Relaxed structures: TaNbCN

In TaNbCN, every Ta atom was replaced by Ti or V. Each began in the structure of TaNbCN, and the atoms and the lattice relaxed within its symmetry.

TaNbCN (Pmm2), relaxed in PBEsol (our DFT code):
{"group": "Pmm2", "cell": {"a": 2.85, "b": 2.987, "c": 5.143}, "sites": [["C", "1b", 0, 0.5, 0.8338], ["N", "1a", 0, 0, 0.3328], ["Nb", "1d", 0.5, 0.5, 0.5011], ["Ta", "1c", 0.5, 0, 0.999]]}

TaNbCN (Pmm2), relaxed in PBE (VASP):
{"group": "Pmm2", "cell": {"a": 2.882, "b": 3.024, "c": 5.205}, "sites": [["C", "1b", 0, 0.5, 0.8357], ["N", "1a", 0, 0, 0.3305], ["Nb", "1d", 0.5, 0.5, 0.502], ["Ta", "1c", 0.5, 0, 0.9986]]}

TiNbCN (Pmm2), relaxed in PBEsol (our DFT code):
{"group": "Pmm2", "cell": {"a": 2.774, "b": 2.967, "c": 5.12}, "sites": [["C", "1b", 0, 0.5, 0.835], ["N", "1a", 0, 0, 0.3325], ["Nb", "1d", 0.5, 0.5, 0.5045], ["Ti", "1c", 0.5, 0, 0.9947]]}

TiNbCN (Pmm2), relaxed in PBE (VASP):
{"group": "Pmm2", "cell": {"a": 2.806, "b": 3.006, "c": 5.193}, "sites": [["C", "1b", 0, 0.5, 0.8362], ["N", "1a", 0, 0, 0.3308], ["Nb", "1d", 0.5, 0.5, 0.5061], ["Ti", "1c", 0.5, 0, 0.9935]]}

VNbCN (Pmm2), relaxed in r2SCAN (our DFT code):
{"group": "Pmm2", "cell": {"a": 2.761, "b": 2.912, "c": 4.998}, "sites": [["C", "1b", 0, 0.5, 0.8458], ["N", "1a", 0, 0, 0.3239], ["Nb", "1d", 0.5, 0.5, 0.5006], ["V", "1c", 0.5, 0, 0.9964]]}

VNbCN (Pmm2), relaxed in PBEsol (our DFT code):
{"group": "Pmm2", "cell": {"a": 2.749, "b": 2.889, "c": 4.959}, "sites": [["C", "1b", 0, 0.5, 0.8465], ["N", "1a", 0, 0, 0.3224], ["Nb", "1d", 0.5, 0.5, 0.4994], ["V", "1c", 0.5, 0, 0.9983]]}

VNbCN (Pmm2), relaxed in PBE (VASP):
{"group": "Pmm2", "cell": {"a": 2.782, "b": 2.928, "c": 5.029}, "sites": [["C", "1b", 0, 0.5, 0.847], ["N", "1a", 0, 0, 0.3214], ["Nb", "1d", 0.5, 0.5, 0.5006], ["V", "1c", 0.5, 0, 0.9977]]}

VNbCN (Pmm2), held on the lattice of TaNbCN, relaxed in r2SCAN (our DFT code):
{"group": "Pmm2", "cell": {"a": 2.863, "b": 3.007, "c": 5.177}, "sites": [["C", "1b", 0, 0.5, 0.8416], ["N", "1a", 0, 0, 0.3301], ["Nb", "1d", 0.5, 0.5, 0.5024], ["V", "1c", 0.5, 0, 0.9925]]}

VNbCN (Pmm2), held on the lattice of TaNbCN, relaxed in PBEsol (our DFT code):
{"group": "Pmm2", "cell": {"a": 2.85, "b": 2.987, "c": 5.143}, "sites": [["C", "1b", 0, 0.5, 0.8423], ["N", "1a", 0, 0, 0.3277], ["Nb", "1d", 0.5, 0.5, 0.5005], ["V", "1c", 0.5, 0, 0.9961]]}

VNbCN (Pmm2), held on the lattice of TaNbCN, relaxed in PBE (VASP):
{"group": "Pmm2", "cell": {"a": 2.882, "b": 3.024, "c": 5.205}, "sites": [["C", "1b", 0, 0.5, 0.8427], ["N", "1a", 0, 0, 0.3271], ["Nb", "1d", 0.5, 0.5, 0.502], ["V", "1c", 0.5, 0, 0.9949]]}
